Relaxed structures: LaCdPS

Shear strain was applied to LaCdPS between [0001] and [1-100]. The strain is the decrease of the right angle between them, in hundredths of a radian. Indices refer to the conventional cell of the ordered crystal (R-3m). Only the atoms relaxed in the strained cells.

LaCdPS (R-3m), relaxed in r2SCAN (VASP):
{"group": "R-3m", "cell": {"a": 4.515, "c": 34.028}, "sites": [["Cd", "6c", 0, 0, 0.3041], ["La", "6c", 0, 0, 0.1088], ["P", "6c", 0, 0, 0.3848], ["S", "6c", 0, 0, 0.1973]]}

LaCdPS (R-3m), relaxed in SOGGA (VASP):
{"group": "R-3m", "cell": {"a": 4.446, "c": 33.069}, "sites": [["Cd", "6c", 0, 0, 0.3037], ["La", "6c", 0, 0, 0.1085], ["P", "6c", 0, 0, 0.3859], ["S", "6c", 0, 0, 0.1967]]}

LaCdPS (R-3m), +1.8% shear strain between [0001] and [1-100], relaxed in r2SCAN (VASP):
{"group": "C2/m", "cell": {"a": 7.821, "b": 4.515, "c": 11.594, "beta": 101.96}, "sites": [["Cd", "4i", 0.1981, 0.5, 0.0876], ["La", "4i", 0.1108, 0, 0.3265], ["P", "4i", 0.1137, 0.5, 0.8456], ["S", "4i", 0.1972, 0, 0.5919]]}

LaCdPS (R-3m), +1.8% shear strain between [0001] and [1-100], relaxed in PBEsol (VASP):
{"group": "C2/m", "cell": {"a": 7.732, "b": 4.464, "c": 11.357, "beta": 102.08}, "sites": [["Cd", "4i", 0.1989, 0.5, 0.0885], ["La", "4i", 0.1103, 0, 0.3258], ["P", "4i", 0.1121, 0.5, 0.843], ["S", "4i", 0.1969, 0, 0.5903]]}

LaCdPS (R-3m), +1.8% shear strain between [0001] and [1-100], relaxed in SOGGA (VASP):
{"group": "C2/m", "cell": {"a": 7.7, "b": 4.445, "c": 11.276, "beta": 102.12}, "sites": [["Cd", "4i", 0.1993, 0.5, 0.0888], ["La", "4i", 0.1101, 0, 0.3254], ["P", "4i", 0.1116, 0.5, 0.8425], ["S", "4i", 0.1968, 0, 0.5901]]}

LaCdPS (R-3m), +3.6% shear strain between [0001] and [1-100], relaxed in r2SCAN (VASP):
{"group": "C2/m", "cell": {"a": 7.822, "b": 4.515, "c": 11.549, "beta": 100.98}, "sites": [["Cd", "4i", 0.2001, 0.5, 0.0876], ["La", "4i", 0.1125, 0, 0.3266], ["P", "4i", 0.1124, 0.5, 0.8457], ["S", "4i", 0.1972, 0, 0.5919]]}

LaCdPS (R-3m), +3.6% shear strain between [0001] and [1-100], relaxed in PBEsol (VASP):
{"group": "C2/m", "cell": {"a": 7.733, "b": 4.464, "c": 11.313, "beta": 101.1}, "sites": [["Cd", "4i", 0.2018, 0.5, 0.0885], ["La", "4i", 0.1118, 0, 0.3259], ["P", "4i", 0.1099, 0.5, 0.8431], ["S", "4i", 0.197, 0, 0.5904]]}

LaCdPS (R-3m), +3.6% shear strain between [0001] and [1-100], relaxed in SOGGA (VASP):
{"group": "C2/m", "cell": {"a": 7.701, "b": 4.445, "c": 11.232, "beta": 101.14}, "sites": [["Cd", "4i", 0.2023, 0.5, 0.0889], ["La", "4i", 0.1116, 0, 0.3254], ["P", "4i", 0.1093, 0.5, 0.8426], ["S", "4i", 0.197, 0, 0.5902]]}

LaCdPS (R-3m), +5.4% shear strain between [0001] and [1-100], relaxed in r2SCAN (VASP):
{"group": "C2/m", "cell": {"a": 7.824, "b": 4.515, "c": 11.506, "beta": 99.99}, "sites": [["Cd", "4i", 0.2022, 0.5, 0.0876], ["La", "4i", 0.114, 0, 0.3267], ["P", "4i", 0.1112, 0.5, 0.8459], ["S", "4i", 0.1975, 0, 0.5919]]}

LaCdPS (R-3m), +5.4% shear strain between [0001] and [1-100], relaxed in PBEsol (VASP):
{"group": "C2/m", "cell": {"a": 7.734, "b": 4.464, "c": 11.269, "beta": 100.11}, "sites": [["Cd", "4i", 0.2046, 0.5, 0.0885], ["La", "4i", 0.1133, 0, 0.3259], ["P", "4i", 0.1079, 0.5, 0.8433], ["S", "4i", 0.1973, 0, 0.5904]]}

LaCdPS (R-3m), +5.4% shear strain between [0001] and [1-100], relaxed in SOGGA (VASP):
{"group": "C2/m", "cell": {"a": 7.703, "b": 4.445, "c": 11.189, "beta": 100.15}, "sites": [["Cd", "4i", 0.2054, 0.5, 0.0889], ["La", "4i", 0.113, 0, 0.3254], ["P", "4i", 0.1072, 0.5, 0.8428], ["S", "4i", 0.1973, 0, 0.5902]]}
